Relaxed structures: Zr2N2O

Films of Zr2N2O were cut with (100) or (101) faces. Each has the bulk's composition, and bare surfaces. Indices refer to the conventional cell of the ordered crystal (I4/mmm). The in-plane lattice was held at the bulk's, and all atoms relaxed.

Zr2N2O (I4/mmm), relaxed in r2SCAN+D3(BJ)-ATM:
{"group": "I4/mmm", "cell": {"a": 4.006, "c": 11.04}, "sites": [["N", "4d", 0, 0.5, 0.25], ["O", "2a", 0, 0, 0], ["Zr", "4e", 0, 0, 0.1775]]}

The (100) surface of Zr2N2O (I4/mmm), 10.0 Å film, relaxed in HSE06:
25
Lattice="11.0155 0 0 0 3.9981 0 0 0 20.9814" pbc="T T F"
N 2.836 0 6.509
N 8.179 0 6.509
O 5.508 1.999 6.518
Zr 3.551 1.999 6.595
Zr 7.465 1.999 6.595
O 0 0 8.427
Zr 1.961 0 8.444
Zr 9.055 0 8.444
N 2.795 1.999 8.486
N 8.221 1.999 8.486
N 2.746 0 10.491
N 8.27 0 10.491
Zr 3.557 1.999 10.491
O 5.508 1.999 10.491
Zr 7.458 1.999 10.491
Zr 1.961 0 12.538
Zr 9.055 0 12.538
N 2.795 1.999 12.496
N 8.221 1.999 12.496
O 0 0 12.555
Zr 3.551 1.999 14.386
Zr 7.465 1.999 14.386
N 2.836 0 14.473
N 8.179 0 14.473
O 5.508 1.999 14.464

The (100) surface of Zr2N2O (I4/mmm), 10.0 Å film, relaxed in PBEsol:
25
Lattice="11.0073 0 0 0 3.9907 0 0 0 20.9814" pbc="T T F"
N 2.828 0 6.511
N 8.18 0 6.511
Zr 3.544 1.995 6.6
O 5.504 1.995 6.551
Zr 7.463 1.995 6.6
O 0 0 8.426
Zr 1.962 0 8.449
Zr 9.046 0 8.449
N 2.793 1.995 8.49
N 8.214 1.995 8.49
N 2.743 0 10.491
N 8.265 0 10.491
Zr 3.553 1.995 10.491
O 5.504 1.995 10.491
Zr 7.455 1.995 10.491
Zr 1.962 0 12.533
Zr 9.046 0 12.533
N 2.793 1.995 12.491
N 8.214 1.995 12.491
O 0 0 12.555
Zr 3.544 1.995 14.381
O 5.504 1.995 14.431
Zr 7.463 1.995 14.381
N 2.828 0 14.47
N 8.18 0 14.47

The (100) surface of Zr2N2O (I4/mmm), 10.0 Å film, relaxed in r2SCAN:
25
Lattice="11.0512 0 0 0 4.0131 0 0 0 20.9814" pbc="T T F"
N 2.842 0 6.491
N 8.209 0 6.491
O 5.526 2.007 6.522
Zr 3.56 2.007 6.58
Zr 7.491 2.007 6.58
O 0 0 8.423
Zr 1.968 0 8.437
Zr 9.083 0 8.437
N 2.803 2.007 8.479
N 8.248 2.007 8.479
N 2.756 0 10.491
N 8.296 0 10.491
Zr 3.568 2.007 10.491
O 5.526 2.007 10.491
Zr 7.483 2.007 10.491
Zr 1.968 0 12.544
Zr 9.083 0 12.544
N 2.803 2.007 12.503
N 8.248 2.007 12.503
O 0 0 12.558
Zr 3.56 2.007 14.402
Zr 7.491 2.007 14.402
N 2.842 0 14.491
N 8.209 0 14.491
O 5.526 2.007 14.46

The (100) surface of Zr2N2O (I4/mmm), 10.0 Å film, relaxed in r2SCAN+D3(BJ)-ATM:
25
Lattice="11.0399 0 0 0 4.0056 0 0 0 20.9814" pbc="T T F"
N 2.835 0 6.492
N 8.205 0 6.492
O 5.52 2.003 6.528
Zr 3.555 2.003 6.582
Zr 7.485 2.003 6.582
O 0 0 8.433
Zr 1.965 0 8.441
Zr 9.075 0 8.441
N 2.801 2.003 8.481
N 8.238 2.003 8.481
N 2.753 0 10.491
N 8.287 0 10.491
Zr 3.565 2.003 10.491
O 5.52 2.003 10.491
Zr 7.475 2.003 10.491
O 0 0 12.549
Zr 1.965 0 12.54
Zr 9.075 0 12.54
N 2.801 2.003 12.5
N 8.238 2.003 12.5
Zr 3.555 2.003 14.399
Zr 7.485 2.003 14.399
N 2.835 0 14.489
N 8.205 0 14.489
O 5.52 2.003 14.453

The (101) surface of Zr2N2O (I4/mmm), 11.3 Å film, relaxed in HSE06:
15
Lattice="3.9981 0 0 -1.999 5.8593 0 0 0 22.3794" pbc="T T F"
N 1.999 3.91 6.525
Zr 0 3.252 6.847
O 0 1.379 7.407
Zr 1.999 5.376 8.054
N 0 4.601 8.38
N 1.999 5.315 10.241
Zr 0 4.564 10.539
O 0 2.723 11.19
Zr 0 0.882 11.84
N 1.999 0.13 12.139
N 0 0.844 13.999
Zr 1.999 0.07 14.325
O 0 4.067 14.972
Zr 0 2.193 15.532
N 1.999 1.536 15.854

The (101) surface of Zr2N2O (I4/mmm), 11.3 Å film, relaxed in PBEsol:
15
Lattice="3.9907 0 0 -1.9953 5.8542 0 0 0 22.3794" pbc="T T F"
N 1.995 3.924 6.524
Zr 0 3.264 6.848
O 0 1.392 7.422
Zr 1.995 5.381 8.063
N 0 4.604 8.385
N 1.995 5.312 10.242
Zr 0 4.562 10.538
O 0 2.72 11.19
Zr 0 0.878 11.841
N 1.995 0.129 12.138
N 0 0.836 13.994
Zr 1.995 0.06 14.316
O 0 4.049 14.957
Zr 0 2.176 15.532
N 1.995 1.516 15.856

The (101) surface of Zr2N2O (I4/mmm), 11.3 Å film, relaxed in r2SCAN:
15
Lattice="4.0131 0 0 -2.0066 5.8787 0 0 0 22.3794" pbc="T T F"
N 2.007 3.929 6.503
Zr 0 3.269 6.828
O 0 1.39 7.404
Zr 2.007 5.397 8.045
N 0 4.619 8.37
N 2.007 5.332 10.237
Zr 0 4.58 10.536
O 0 2.732 11.19
Zr 0 0.884 11.844
N 2.007 0.131 12.142
N 0 0.844 14.01
Zr 2.007 0.066 14.334
O 0 4.074 14.976
Zr 0 2.195 15.551
N 2.007 1.535 15.877

The (101) surface of Zr2N2O (I4/mmm), 11.3 Å film, relaxed in r2SCAN+D3(BJ)-ATM:
15
Lattice="4.0056 0 0 -2.0028 5.8721 0 0 0 22.3794" pbc="T T F"
N 2.003 3.929 6.504
Zr 0 3.267 6.831
O 0 1.392 7.413
Zr 2.003 5.394 8.05
N 0 4.615 8.373
N 2.003 5.327 10.238
Zr 0 4.574 10.537
O 0 2.729 11.19
Zr 0 0.883 11.843
N 2.003 0.13 12.141
N 0 0.842 14.006
Zr 2.003 0.063 14.33
O 0 4.065 14.966
Zr 0 2.19 15.548
N 2.003 1.528 15.875
